Relaxed structures: La6IrO12

In La6IrO12, every La atom was replaced by Ce, Nd or Sm. Each began in the structure of La6IrO12, and the atoms and the lattice relaxed within its symmetry.

Ce6IrO12 (R-3), spin-polarized, relaxed in r2SCAN:
{"group": "R-3", "cell": {"a": 10.1, "c": 9.461}, "sites": [["Ce", "18f", 0.0517, 0.2574, 0.6598], ["Ir", "3a", 0, 0, 0], ["O", "18f", 0.0362, 0.2246, 0.4011], ["O", "18f", 0.0421, 0.2018, 0.8971]]}

Sm6IrO12 (R-3), held on the lattice of La6IrO12, spin-polarized, relaxed in PBEsol:
{"group": "R-3", "cell": {"a": 10.223, "c": 9.845}, "sites": [["Ir", "3a", 0, 0, 0], ["O", "18f", 0.0313, 0.2285, 0.4037], ["O", "18f", 0.0382, 0.1799, 0.8942], ["Sm", "18f", 0.045, 0.255, 0.6488]]}

Sm6IrO12 (R-3), held on the lattice of La6IrO12, spin-polarized, relaxed in r2SCAN (doubtful):
{"group": "R-3", "cell": {"a": 10.307, "c": 9.927}, "sites": [["Ir", "3a", 0, 0, 0], ["O", "18f", 0.0303, 0.2278, 0.4034], ["O", "18f", 0.0362, 0.1779, 0.8936], ["Sm", "18f", 0.0446, 0.2547, 0.6483]]}
